Relaxed structures: FeIn4

In FeIn4, every Fe atom was replaced by Ni, Ir or Pt. Each began in the structure of FeIn4, and the atoms and the lattice relaxed within its symmetry.

FeIn4 (Im-3m), spin-polarized, relaxed in r2SCAN (our DFT code):
{"group": "Im-3m", "cell": {"a": 6.18}, "sites": [["Fe", "2a", 0, 0, 0], ["In", "8c", 0.25, 0.25, 0.25]]}

FeIn4 (Im-3m), spin-polarized, relaxed in PBEsol (our DFT code):
{"group": "Im-3m", "cell": {"a": 6.084}, "sites": [["Fe", "2a", 0, 0, 0], ["In", "8c", 0.25, 0.25, 0.25]]}

FeIn4 (Im-3m), spin-polarized, relaxed in optB86b-vdW (VASP):
{"group": "Im-3m", "cell": {"a": 6.14}, "sites": [["Fe", "2a", 0, 0, 0], ["In", "8c", 0.25, 0.25, 0.25]]}

FeIn4 (Im-3m), spin-polarized, relaxed in TPSS (VASP):
{"group": "Im-3m", "cell": {"a": 6.139}, "sites": [["Fe", "2a", 0, 0, 0], ["In", "8c", 0.25, 0.25, 0.25]]}

FeIn4 (Im-3m), spin-polarized, relaxed in MS-B86bl (VASP):
{"group": "Im-3m", "cell": {"a": 6.153}, "sites": [["Fe", "2a", 0, 0, 0], ["In", "8c", 0.25, 0.25, 0.25]]}

FeIn4 (Im-3m), spin-polarized, relaxed in HSE06 (our DFT code) (doubtful):
{"group": "Im-3m", "cell": {"a": 6.266}, "sites": [["Fe", "2a", 0, 0, 0], ["In", "8c", 0.25, 0.25, 0.25]]}

FeIn4 (Im-3m), spin-polarized, relaxed in HSEsol (our DFT code) (doubtful):
{"group": "Im-3m", "cell": {"a": 6.166}, "sites": [["Fe", "2a", 0, 0, 0], ["In", "8c", 0.25, 0.25, 0.25]]}

FeIn4 (Im-3m), spin-polarized, relaxed in optB88-vdW (SIESTA):
{"group": "Im-3m", "cell": {"a": 6.237}, "sites": [["Fe", "2a", 0, 0, 0], ["In", "8c", 0.25, 0.25, 0.25]]}

NiIn4 (Im-3m), unstable to distortion according to a learned potential, relaxed in PBEsol (our DFT code):
{"group": "Im-3m", "cell": {"a": 6.07}, "sites": [["In", "8c", 0.25, 0.25, 0.25], ["Ni", "2a", 0, 0, 0]]}

NiIn4 (Im-3m), unstable to distortion according to a learned potential, relaxed in TPSS (VASP):
{"group": "Im-3m", "cell": {"a": 6.118}, "sites": [["In", "8c", 0.25, 0.25, 0.25], ["Ni", "2a", 0, 0, 0]]}

NiIn4 (Im-3m), unstable to distortion according to a learned potential, relaxed in MS-B86bl (VASP):
{"group": "Im-3m", "cell": {"a": 6.115}, "sites": [["In", "8c", 0.25, 0.25, 0.25], ["Ni", "2a", 0, 0, 0]]}

NiIn4 (Im-3m), unstable to distortion according to a learned potential, relaxed in HSE06 (our DFT code):
{"group": "Im-3m", "cell": {"a": 6.118}, "sites": [["In", "8c", 0.25, 0.25, 0.25], ["Ni", "2a", 0, 0, 0]]}

NiIn4 (Im-3m), unstable to distortion according to a learned potential, relaxed in HSEsol (our DFT code):
{"group": "Im-3m", "cell": {"a": 6.039}, "sites": [["In", "8c", 0.25, 0.25, 0.25], ["Ni", "2a", 0, 0, 0]]}

NiIn4 (Im-3m), unstable to distortion according to a learned potential, relaxed in optB88-vdW (SIESTA):
{"group": "Im-3m", "cell": {"a": 6.223}, "sites": [["In", "8c", 0.25, 0.25, 0.25], ["Ni", "2a", 0, 0, 0]]}

IrIn4 (Im-3m), unstable to distortion according to a learned potential, relaxed in TPSS (VASP):
{"group": "Im-3m", "cell": {"a": 6.262}, "sites": [["In", "8c", 0.25, 0.25, 0.25], ["Ir", "2a", 0, 0, 0]]}

IrIn4 (Im-3m), unstable to distortion according to a learned potential, relaxed in MS-B86bl (VASP):
{"group": "Im-3m", "cell": {"a": 6.24}, "sites": [["In", "8c", 0.25, 0.25, 0.25], ["Ir", "2a", 0, 0, 0]]}

IrIn4 (Im-3m), unstable to distortion according to a learned potential, relaxed in HSEsol (our DFT code):
{"group": "Im-3m", "cell": {"a": 6.17}, "sites": [["In", "8c", 0.25, 0.25, 0.25], ["Ir", "2a", 0, 0, 0]]}

IrIn4 (Im-3m), unstable to distortion according to a learned potential, relaxed in optB88-vdW (SIESTA):
{"group": "Im-3m", "cell": {"a": 6.35}, "sites": [["In", "8c", 0.25, 0.25, 0.25], ["Ir", "2a", 0, 0, 0]]}

PtIn4 (Im-3m), unstable to distortion according to a learned potential, relaxed in r2SCAN (our DFT code):
{"group": "Im-3m", "cell": {"a": 6.309}, "sites": [["In", "8c", 0.25, 0.25, 0.25], ["Pt", "2a", 0, 0, 0]]}

PtIn4 (Im-3m), unstable to distortion according to a learned potential, relaxed in optB86b-vdW (VASP):
{"group": "Im-3m", "cell": {"a": 6.353}, "sites": [["In", "8c", 0.25, 0.25, 0.25], ["Pt", "2a", 0, 0, 0]]}

PtIn4 (Im-3m), unstable to distortion according to a learned potential, relaxed in TPSS (VASP):
{"group": "Im-3m", "cell": {"a": 6.337}, "sites": [["In", "8c", 0.25, 0.25, 0.25], ["Pt", "2a", 0, 0, 0]]}

PtIn4 (Im-3m), unstable to distortion according to a learned potential, relaxed in MS-B86bl (VASP):
{"group": "Im-3m", "cell": {"a": 6.308}, "sites": [["In", "8c", 0.25, 0.25, 0.25], ["Pt", "2a", 0, 0, 0]]}

PtIn4 (Im-3m), unstable to distortion according to a learned potential, relaxed in HSE06 (our DFT code):
{"group": "Im-3m", "cell": {"a": 6.313}, "sites": [["In", "8c", 0.25, 0.25, 0.25], ["Pt", "2a", 0, 0, 0]]}

PtIn4 (Im-3m), unstable to distortion according to a learned potential, relaxed in HSEsol (our DFT code):
{"group": "Im-3m", "cell": {"a": 6.242}, "sites": [["In", "8c", 0.25, 0.25, 0.25], ["Pt", "2a", 0, 0, 0]]}

PtIn4 (Im-3m), unstable to distortion according to a learned potential, relaxed in optB88-vdW (SIESTA):
{"group": "Im-3m", "cell": {"a": 6.466}, "sites": [["In", "8c", 0.25, 0.25, 0.25], ["Pt", "2a", 0, 0, 0]]}

IrIn4 (Im-3m), held on the lattice of FeIn4, relaxed in r2SCAN (our DFT code):
{"group": "Im-3m", "cell": {"a": 6.083}, "sites": [["In", "8c", 0.25, 0.25, 0.25], ["Ir", "2a", 0, 0, 0]]}

IrIn4 (Im-3m), held on the lattice of FeIn4, relaxed in PBEsol (our DFT code):
{"group": "Im-3m", "cell": {"a": 6.036}, "sites": [["In", "8c", 0.25, 0.25, 0.25], ["Ir", "2a", 0, 0, 0]]}

IrIn4 (Im-3m), held on the lattice of FeIn4, relaxed in TPSS (VASP):
{"group": "Im-3m", "cell": {"a": 6.083}, "sites": [["In", "8c", 0.25, 0.25, 0.25], ["Ir", "2a", 0, 0, 0]]}

IrIn4 (Im-3m), held on the lattice of FeIn4, relaxed in MS-B86bl (VASP):
{"group": "Im-3m", "cell": {"a": 6.09}, "sites": [["In", "8c", 0.25, 0.25, 0.25], ["Ir", "2a", 0, 0, 0]]}

IrIn4 (Im-3m), held on the lattice of FeIn4, relaxed in HSE06 (our DFT code):
{"group": "Im-3m", "cell": {"a": 6.09}, "sites": [["In", "8c", 0.25, 0.25, 0.25], ["Ir", "2a", 0, 0, 0]]}

IrIn4 (Im-3m), held on the lattice of FeIn4, relaxed in HSEsol (our DFT code):
{"group": "Im-3m", "cell": {"a": 6.016}, "sites": [["In", "8c", 0.25, 0.25, 0.25], ["Ir", "2a", 0, 0, 0]]}

IrIn4 (Im-3m), held on the lattice of FeIn4, relaxed in optB88-vdW (SIESTA):
{"group": "Im-3m", "cell": {"a": 6.162}, "sites": [["In", "8c", 0.25, 0.25, 0.25], ["Ir", "2a", 0, 0, 0]]}
